Relaxed structures: Pd2In3

In Pd2In3, one In atom in 18 (6-fold site) was replaced by Li, Ti or Ni. All runs used one cell of 30 atoms, in which the atoms and the lattice relaxed.

Pd2In3 (P-3m1), relaxed in HSEsol:
{"group": "P-3m1", "cell": {"a": 4.498, "c": 5.519}, "sites": [["In", "1a", 0, 0, 0], ["In", "2d", "1/3", "2/3", 0.3562], ["Pd", "2d", "1/3", "2/3", 0.8517]]}

Li substituting for In (6-fold site) in Pd2In3 (P-3m1), 1 in 18, relaxed in r2SCAN (doubtful: the k-mesh, or the interpolation on it, may be too coarse):
{"group": "P-31m", "cell": {"a": 7.9, "c": 11.0}, "sites": [["In", "1b", 0, 0, 0.5], ["In", "2c", "1/3", "2/3", 0], ["In", "2d", "1/3", "2/3", 0.5], ["In", "6k", 0, 0.3184, 0.1743], ["In", "6k", 0, 0.3398, 0.6784], ["Li", "1a", 0, 0, 0], ["Pd", "6k", 0, 0.3321, 0.4249], ["Pd", "6k", 0, 0.3348, 0.9255]]}

Li substituting for In (6-fold site) in Pd2In3 (P-3m1), 1 in 18, relaxed in PBEsol (doubtful: the k-mesh, or the interpolation on it, may be too coarse):
{"group": "P-31m", "cell": {"a": 7.853, "c": 10.931}, "sites": [["In", "1b", 0, 0, 0.5], ["In", "2c", "1/3", "2/3", 0], ["In", "2d", "1/3", "2/3", 0.5], ["In", "6k", 0, 0.3183, 0.1748], ["In", "6k", 0, 0.3402, 0.6788], ["Li", "1a", 0, 0, 0], ["Pd", "6k", 0, 0.332, 0.4256], ["Pd", "6k", 0, 0.3345, 0.9262]]}

Li substituting for In (6-fold site) in Pd2In3 (P-3m1), 1 in 18, relaxed in HSE06 (doubtful: the k-mesh, or the interpolation on it, may be too coarse):
{"group": "P-31m", "cell": {"a": 7.914, "c": 10.993}, "sites": [["In", "1b", 0, 0, 0.5], ["In", "2c", "1/3", "2/3", 0], ["In", "2d", "1/3", "2/3", 0.5], ["In", "6k", 0, 0.3181, 0.1746], ["In", "6k", 0, 0.34, 0.6783], ["Li", "1a", 0, 0, 0], ["Pd", "6k", 0, 0.3322, 0.4255], ["Pd", "6k", 0, 0.3343, 0.9259]]}

Li substituting for In (6-fold site) in Pd2In3 (P-3m1), 1 in 18, relaxed in HSEsol (doubtful: the k-mesh, or the interpolation on it, may be too coarse):
{"group": "P-31m", "cell": {"a": 7.819, "c": 10.883}, "sites": [["In", "1b", 0, 0, 0.5], ["In", "2c", "1/3", "2/3", 0], ["In", "2d", "1/3", "2/3", 0.5], ["In", "6k", 0, 0.3186, 0.1748], ["In", "6k", 0, 0.3398, 0.6785], ["Li", "1a", 0, 0, 0], ["Pd", "6k", 0, 0.3322, 0.4258], ["Pd", "6k", 0, 0.3344, 0.9262]]}

Ti substituting for In (6-fold site) in Pd2In3 (P-3m1), 1 in 18, relaxed in r2SCAN:
{"group": "P-31m", "cell": {"a": 7.866, "c": 11.104}, "sites": [["In", "1b", 0, 0, 0.5], ["In", "2c", "1/3", "2/3", 0], ["In", "2d", "1/3", "2/3", 0.5], ["In", "6k", 0, 0.3274, 0.1773], ["In", "6k", 0, 0.3378, 0.6784], ["Pd", "6k", 0, 0.3235, 0.9265], ["Pd", "6k", 0, 0.3318, 0.4245], ["Ti", "1a", 0, 0, 0]]}

Ti substituting for In (6-fold site) in Pd2In3 (P-3m1), 1 in 18, relaxed in PBEsol:
{"group": "P-31m", "cell": {"a": 7.818, "c": 11.029}, "sites": [["In", "1b", 0, 0, 0.5], ["In", "2c", "1/3", "2/3", 0], ["In", "2d", "1/3", "2/3", 0.5], ["In", "6k", 0, 0.3269, 0.1777], ["In", "6k", 0, 0.3381, 0.6787], ["Pd", "6k", 0, 0.3239, 0.9274], ["Pd", "6k", 0, 0.3317, 0.4253], ["Ti", "1a", 0, 0, 0]]}

Ti substituting for In (6-fold site) in Pd2In3 (P-3m1), 1 in 18, relaxed in HSE06:
{"group": "P-31m", "cell": {"a": 7.866, "c": 11.116}, "sites": [["In", "1b", 0, 0, 0.5], ["In", "2c", "1/3", "2/3", 0], ["In", "2d", "1/3", "2/3", 0.5], ["In", "6k", 0, 0.3275, 0.1777], ["In", "6k", 0, 0.3378, 0.6787], ["Pd", "6k", 0, 0.3222, 0.9272], ["Pd", "6k", 0, 0.3318, 0.4252], ["Ti", "1a", 0, 0, 0]]}

Ti substituting for In (6-fold site) in Pd2In3 (P-3m1), 1 in 18, relaxed in HSEsol:
{"group": "P-31m", "cell": {"a": 7.777, "c": 10.997}, "sites": [["In", "1b", 0, 0, 0.5], ["In", "2c", "1/3", "2/3", 0], ["In", "2d", "1/3", "2/3", 0.5], ["In", "6k", 0, 0.3281, 0.1778], ["In", "6k", 0, 0.3372, 0.6788], ["Pd", "6k", 0, 0.3232, 0.9274], ["Pd", "6k", 0, 0.332, 0.4255], ["Ti", "1a", 0, 0, 0]]}

Ni substituting for In (6-fold site) in Pd2In3 (P-3m1), 1 in 18, relaxed in r2SCAN (doubtful: the k-mesh, or the interpolation on it, may be too coarse):
{"group": "P-31m", "cell": {"a": 7.877, "c": 10.992}, "sites": [["In", "1b", 0, 0, 0.5], ["In", "2c", "1/3", "2/3", 0], ["In", "2d", "1/3", "2/3", 0.5], ["In", "6k", 0, 0.3122, 0.1735], ["In", "6k", 0, 0.343, 0.6784], ["Ni", "1a", 0, 0, 0], ["Pd", "6k", 0, 0.331, 0.9262], ["Pd", "6k", 0, 0.3312, 0.4242]]}

Ni substituting for In (6-fold site) in Pd2In3 (P-3m1), 1 in 18, relaxed in PBEsol (doubtful: the k-mesh, or the interpolation on it, may be too coarse):
{"group": "P-31m", "cell": {"a": 7.829, "c": 10.924}, "sites": [["In", "1b", 0, 0, 0.5], ["In", "2c", "1/3", "2/3", 0], ["In", "2d", "1/3", "2/3", 0.5], ["In", "6k", 0, 0.3119, 0.174], ["In", "6k", 0, 0.3434, 0.6789], ["Ni", "1a", 0, 0, 0], ["Pd", "6k", 0, 0.3308, 0.927], ["Pd", "6k", 0, 0.331, 0.425]]}

Ni substituting for In (6-fold site) in Pd2In3 (P-3m1), 1 in 18, relaxed in HSE06 (doubtful: the k-mesh, or the interpolation on it, may be too coarse):
{"group": "P-31m", "cell": {"a": 7.897, "c": 10.974}, "sites": [["In", "1b", 0, 0, 0.5], ["In", "2c", "1/3", "2/3", 0], ["In", "2d", "1/3", "2/3", 0.5], ["In", "6k", 0, 0.3079, 0.1729], ["In", "6k", 0, 0.3442, 0.6781], ["Ni", "1a", 0, 0, 0], ["Pd", "6k", 0, 0.3312, 0.4247], ["Pd", "6k", 0, 0.3338, 0.9263]]}

Ni substituting for In (6-fold site) in Pd2In3 (P-3m1), 1 in 18, relaxed in HSEsol (doubtful: the k-mesh, or the interpolation on it, may be too coarse):
{"group": "P-31m", "cell": {"a": 7.8, "c": 10.866}, "sites": [["In", "1b", 0, 0, 0.5], ["In", "2c", "1/3", "2/3", 0], ["In", "2d", "1/3", "2/3", 0.5], ["In", "6k", 0, 0.3096, 0.1733], ["In", "6k", 0, 0.3434, 0.6783], ["Ni", "1a", 0, 0, 0], ["Pd", "6k", 0, 0.3314, 0.4248], ["Pd", "6k", 0, 0.3331, 0.9265]]}
